Relaxed structures: Cd2ZnSe3

Biaxial strain was applied to Cd2ZnSe3 in the (001) plane. Positive strain is tensile. The atoms and the rest of the lattice relaxed, so that the only stress is the imposed one.

Cd2ZnSe3 (I-4m2), +1% biaxial strain in the (001) plane, relaxed in r2SCAN (VASP):
{"group": "I-4m2", "cell": {"a": 4.251, "c": 17.861}, "sites": [["Cd", "4e", 0, 0, 0.3384], ["Se", "2d", 0, 0.5, 0.75], ["Se", "4f", 0, 0.5, 0.0729], ["Zn", "2a", 0, 0, 0]]}

Cd2ZnSe3 (I-4m2), +1% biaxial strain in the (001) plane, relaxed in PBE (VASP):
{"group": "I-4m2", "cell": {"a": 4.301, "c": 18.042}, "sites": [["Cd", "4e", 0, 0, 0.3381], ["Se", "2d", 0, 0.5, 0.75], ["Se", "4f", 0, 0.5, 0.0733], ["Zn", "2a", 0, 0, 0]]}

Cd2ZnSe3 (I-4m2), +2% biaxial strain in the (001) plane, relaxed in r2SCAN (VASP):
{"group": "I-4m2", "cell": {"a": 4.293, "c": 17.602}, "sites": [["Cd", "4e", 0, 0, 0.3385], ["Se", "2d", 0, 0.5, 0.75], ["Se", "4f", 0, 0.5, 0.0727], ["Zn", "2a", 0, 0, 0]]}

Cd2ZnSe3 (I-4m2), +2% biaxial strain in the (001) plane, relaxed in PBE (VASP):
{"group": "I-4m2", "cell": {"a": 4.344, "c": 17.801}, "sites": [["Cd", "4e", 0, 0, 0.3382], ["Se", "2d", 0, 0.5, 0.75], ["Se", "4f", 0, 0.5, 0.0732], ["Zn", "2a", 0, 0, 0]]}

Cd2ZnSe3 (I-4m2), +3% biaxial strain in the (001) plane, relaxed in r2SCAN (VASP):
{"group": "I-4m2", "cell": {"a": 4.335, "c": 17.35}, "sites": [["Cd", "4e", 0, 0, 0.3386], ["Se", "2d", 0, 0.5, 0.75], ["Se", "4f", 0, 0.5, 0.0726], ["Zn", "2a", 0, 0, 0]]}

Cd2ZnSe3 (I-4m2), +3% biaxial strain in the (001) plane, relaxed in PBE (VASP):
{"group": "I-4m2", "cell": {"a": 4.387, "c": 17.557}, "sites": [["Cd", "4e", 0, 0, 0.3383], ["Se", "2d", 0, 0.5, 0.75], ["Se", "4f", 0, 0.5, 0.0731], ["Zn", "2a", 0, 0, 0]]}

Cd2ZnSe3 (I-4m2), +3% biaxial strain in the (001) plane, other dimensions held, relaxed in r2SCAN (VASP):
{"group": "I-4m2", "cell": {"a": 4.335, "c": 18.101}, "sites": [["Cd", "4e", 0, 0, 0.3383], ["Se", "2d", 0, 0.5, 0.75], ["Se", "4f", 0, 0.5, 0.0731], ["Zn", "2a", 0, 0, 0]]}

Cd2ZnSe3 (I-4m2), +3% biaxial strain in the (001) plane, other dimensions held, relaxed in PBE (VASP):
{"group": "I-4m2", "cell": {"a": 4.387, "c": 18.278}, "sites": [["Cd", "4e", 0, 0, 0.338], ["Se", "2d", 0, 0.5, 0.75], ["Se", "4f", 0, 0.5, 0.0736], ["Zn", "2a", 0, 0, 0]]}
